Relaxed structures: MgCr4S8

In MgCr4S8, one Cr atom in 8 (site 2 of 2) was replaced by Ti or Fe. All runs used one cell of 26 atoms, in which the atoms and the lattice relaxed.

MgCr4S8 (R-3m), spin-polarized, relaxed in r2SCAN:
{"group": "R-3m", "cell": {"a": 6.965, "c": 16.987}, "sites": [["Cr", "3b", 0, 0, 0.5], ["Cr", "9e", 0, 0.5, 0], ["Mg", "3a", 0, 0, 0], ["S", "6c", 0, 0, 0.2574], ["S", "18h", 0.0181, 0.509, 0.252]]}

MgCr4S8 (R-3m), spin-polarized, relaxed in PBEsol:
{"group": "R-3m", "cell": {"a": 6.842, "c": 16.778}, "sites": [["Cr", "3b", 0, 0, 0.5], ["Cr", "9e", 0, 0.5, 0], ["Mg", "3a", 0, 0, 0], ["S", "6c", 0, 0, 0.2572], ["S", "18h", 0.0185, 0.5092, 0.2512]]}

MgCr4S8 (R-3m), spin-polarized, relaxed in r2SCAN+rVV10:
{"group": "R-3m", "cell": {"a": 6.931, "c": 16.861}, "sites": [["Cr", "3b", 0, 0, 0.5], ["Cr", "9e", 0, 0.5, 0], ["Mg", "3a", 0, 0, 0], ["S", "6c", 0, 0, 0.2562], ["S", "18h", 0.0165, 0.5083, 0.2514]]}

MgCr4S8 (R-3m), spin-polarized, relaxed in HSE06:
{"group": "R-3m", "cell": {"a": 6.986, "c": 17.026}, "sites": [["Cr", "3b", 0, 0, 0.5], ["Cr", "9e", 0, 0.5, 0], ["Mg", "3a", 0, 0, 0], ["S", "6c", 0, 0, 0.2576], ["S", "18h", 0.0195, 0.5098, 0.2525]]}

MgCr4S8 (R-3m), spin-polarized, relaxed in HISS:
{"group": "R-3m", "cell": {"a": 7.18, "c": 16.703}, "sites": [["Cr", "3b", 0, 0, 0.5], ["Cr", "9e", 0, 0.5, 0], ["Mg", "3a", 0, 0, 0], ["S", "6c", 0, 0, 0.2655], ["S", "18h", 0.0245, 0.5122, 0.2544]]}

Ti substituting for Cr (site 2 of 2) in MgCr4S8 (R-3m), 1 in 8, spin-polarized, relaxed in r2SCAN:
{"group": "C2/m", "cell": {"a": 11.986, "b": 7.029, "c": 12.053, "beta": 109.49}, "sites": [["Cr", "2b", 0, 0.5, 0], ["Cr", "4e", 0.25, 0.25, 0], ["Cr", "4f", 0.25, 0.25, 0.5], ["Cr", "4i", 0.25, 0, 0.7507], ["Mg", "2a", 0, 0, 0], ["Mg", "2d", 0, 0.5, 0.5], ["S", "4i", 0.1296, 0.5, 0.8874], ["S", "4i", 0.1302, 0, 0.3834], ["S", "4i", 0.1352, 0, 0.8793], ["S", "4i", 0.1359, 0.5, 0.3791], ["S", "8j", 0.1282, 0.2653, 0.122], ["S", "8j", 0.1291, 0.2405, 0.6244], ["Ti", "2c", 0, 0, 0.5]]}

Ti substituting for Cr (site 2 of 2) in MgCr4S8 (R-3m), 1 in 8, spin-polarized, relaxed in PBEsol:
{"group": "C2/m", "cell": {"a": 11.719, "b": 6.904, "c": 11.932, "beta": 109.61}, "sites": [["Cr", "2b", 0, 0.5, 0], ["Cr", "4e", 0.25, 0.25, 0], ["Cr", "4f", 0.25, 0.25, 0.5], ["Cr", "4i", 0.248, 0, 0.7494], ["Mg", "2a", 0, 0, 0], ["Mg", "2d", 0, 0.5, 0.5], ["S", "4i", 0.1289, 0.5, 0.8863], ["S", "4i", 0.1309, 0, 0.3818], ["S", "4i", 0.1339, 0, 0.8773], ["S", "4i", 0.1356, 0.5, 0.3774], ["S", "8j", 0.1291, 0.2661, 0.1234], ["S", "8j", 0.131, 0.2435, 0.6265], ["Ti", "2c", 0, 0, 0.5]]}

Ti substituting for Cr (site 2 of 2) in MgCr4S8 (R-3m), 1 in 8, spin-polarized, relaxed in r2SCAN+rVV10:
{"group": "C2/m", "cell": {"a": 11.92, "b": 6.992, "c": 11.977, "beta": 109.54}, "sites": [["Cr", "2b", 0, 0.5, 0], ["Cr", "4e", 0.25, 0.25, 0], ["Cr", "4f", 0.25, 0.25, 0.5], ["Cr", "4i", 0.2498, 0, 0.7506], ["Mg", "2a", 0, 0, 0], ["Mg", "2d", 0, 0.5, 0.5], ["S", "4i", 0.1289, 0.5, 0.8853], ["S", "4i", 0.1297, 0, 0.3817], ["S", "4i", 0.134, 0, 0.8783], ["S", "4i", 0.1348, 0.5, 0.3782], ["S", "8j", 0.1282, 0.2641, 0.123], ["S", "8j", 0.1292, 0.2419, 0.6253], ["Ti", "2c", 0, 0, 0.5]]}

Ti substituting for Cr (site 2 of 2) in MgCr4S8 (R-3m), 1 in 8, spin-polarized, relaxed in HSE06:
{"group": "C2/m", "cell": {"a": 12.069, "b": 7.099, "c": 12.013, "beta": 109.63}, "sites": [["Cr", "2b", 0, 0.5, 0], ["Cr", "4e", 0.25, 0.25, 0], ["Cr", "4f", 0.25, 0.25, 0.5], ["Cr", "4i", 0.2495, 0.5, 0.2499], ["Mg", "2a", 0, 0, 0], ["Mg", "2d", 0, 0.5, 0.5], ["S", "4i", 0.1293, 0, 0.3847], ["S", "4i", 0.1316, 0.5, 0.8906], ["S", "4i", 0.1369, 0.5, 0.3804], ["S", "4i", 0.1378, 0, 0.8811], ["S", "8j", 0.128, 0.2676, 0.121], ["S", "8j", 0.1284, 0.2378, 0.6237], ["Ti", "2c", 0, 0, 0.5]]}

Ti substituting for Cr (site 2 of 2) in MgCr4S8 (R-3m), 1 in 8, spin-polarized, relaxed in HISS:
{"group": "C2/m", "cell": {"a": 12.225, "b": 7.184, "c": 11.901, "beta": 110.03}, "sites": [["Cr", "2b", 0, 0.5, 0], ["Cr", "4e", 0.25, 0.25, 0], ["Cr", "4f", 0.25, 0.25, 0.5], ["Cr", "4i", 0.2494, 0.5, 0.2494], ["Mg", "2a", 0, 0, 0], ["Mg", "2d", 0, 0.5, 0.5], ["S", "4i", 0.1299, 0, 0.387], ["S", "4i", 0.1336, 0.5, 0.8974], ["S", "4i", 0.1386, 0.5, 0.3819], ["S", "4i", 0.1388, 0, 0.8822], ["S", "8j", 0.1279, 0.2357, 0.6226], ["S", "8j", 0.1282, 0.2689, 0.1195], ["Ti", "2c", 0, 0, 0.5]]}

Fe substituting for Cr (site 2 of 2) in MgCr4S8 (R-3m), 1 in 8, spin-polarized, relaxed in r2SCAN (doubtful):
{"group": "C2/m", "cell": {"a": 12.032, "b": 6.996, "c": 12.0, "beta": 109.73}, "sites": [["Cr", "2b", 0, 0.5, 0], ["Cr", "4e", 0.25, 0.25, 0], ["Cr", "4f", 0.25, 0.25, 0.5], ["Cr", "4i", 0.2498, 0, 0.75], ["Fe", "2c", 0, 0, 0.5], ["Mg", "2a", 0, 0, 0], ["Mg", "2d", 0, 0.5, 0.5], ["S", "4i", 0.1249, 0, 0.3885], ["S", "4i", 0.1286, 0.5, 0.8861], ["S", "4i", 0.1348, 0, 0.8781], ["S", "4i", 0.1351, 0.5, 0.3779], ["S", "8j", 0.1257, 0.2304, 0.6187], ["S", "8j", 0.1287, 0.2636, 0.1223]]}

Fe substituting for Cr (site 2 of 2) in MgCr4S8 (R-3m), 1 in 8, spin-polarized, relaxed in PBEsol:
{"group": "C2/m", "cell": {"a": 11.735, "b": 6.871, "c": 11.876, "beta": 109.9}, "sites": [["Cr", "2b", 0, 0.5, 0], ["Cr", "4e", 0.25, 0.25, 0], ["Cr", "4f", 0.25, 0.25, 0.5], ["Cr", "4i", 0.2483, 0, 0.7496], ["Fe", "2c", 0, 0, 0.5], ["Mg", "2a", 0, 0, 0], ["Mg", "2d", 0, 0.5, 0.5], ["S", "4i", 0.1251, 0, 0.3872], ["S", "4i", 0.1278, 0.5, 0.8851], ["S", "4i", 0.1333, 0, 0.8761], ["S", "4i", 0.1351, 0.5, 0.3761], ["S", "8j", 0.1256, 0.2303, 0.6196], ["S", "8j", 0.1295, 0.2637, 0.1237]]}

Fe substituting for Cr (site 2 of 2) in MgCr4S8 (R-3m), 1 in 8, spin-polarized, relaxed in r2SCAN+rVV10:
{"group": "C2/m", "cell": {"a": 11.971, "b": 6.959, "c": 11.918, "beta": 109.77}, "sites": [["Cr", "2b", 0, 0.5, 0], ["Cr", "4e", 0.25, 0.25, 0], ["Cr", "4f", 0.25, 0.25, 0.5], ["Cr", "4i", 0.2497, 0, 0.75], ["Fe", "2c", 0, 0, 0.5], ["Mg", "2a", 0, 0, 0], ["Mg", "2d", 0, 0.5, 0.5], ["S", "4i", 0.1244, 0, 0.3868], ["S", "4i", 0.1279, 0.5, 0.8841], ["S", "4i", 0.1336, 0, 0.8772], ["S", "4i", 0.1341, 0.5, 0.3769], ["S", "8j", 0.1257, 0.2316, 0.6196], ["S", "8j", 0.1286, 0.2623, 0.1233]]}

Fe substituting for Cr (site 2 of 2) in MgCr4S8 (R-3m), 1 in 8, spin-polarized, relaxed in HSE06:
{"group": "C2/m", "cell": {"a": 12.176, "b": 7.024, "c": 11.982, "beta": 109.82}, "sites": [["Cr", "2b", 0, 0.5, 0], ["Cr", "4e", 0.25, 0.25, 0], ["Cr", "4f", 0.25, 0.25, 0.5], ["Cr", "4i", 0.2495, 0.5, 0.2504], ["Fe", "2c", 0, 0, 0.5], ["Mg", "2a", 0, 0, 0], ["Mg", "2d", 0, 0.5, 0.5], ["S", "4i", 0.1268, 0, 0.3904], ["S", "4i", 0.1283, 0.5, 0.8874], ["S", "4i", 0.1352, 0.5, 0.3783], ["S", "4i", 0.1368, 0, 0.8789], ["S", "8j", 0.1264, 0.2291, 0.6175], ["S", "8j", 0.1292, 0.2648, 0.1212]]}

Fe substituting for Cr (site 2 of 2) in MgCr4S8 (R-3m), 1 in 8, spin-polarized, relaxed in HISS:
{"group": "C2/m", "cell": {"a": 12.403, "b": 7.112, "c": 11.909, "beta": 110.59}, "sites": [["Cr", "2b", 0, 0.5, 0], ["Cr", "4e", 0.25, 0.25, 0], ["Cr", "4f", 0.25, 0.25, 0.5], ["Cr", "4i", 0.2492, 0.5, 0.2498], ["Fe", "2c", 0, 0, 0.5], ["Mg", "2a", 0, 0, 0], ["Mg", "2d", 0, 0.5, 0.5], ["S", "4i", 0.1312, 0.5, 0.8972], ["S", "4i", 0.1317, 0, 0.39], ["S", "4i", 0.1359, 0.5, 0.378], ["S", "4i", 0.139, 0, 0.8805], ["S", "8j", 0.1264, 0.2265, 0.6149], ["S", "8j", 0.1297, 0.2663, 0.119]]}
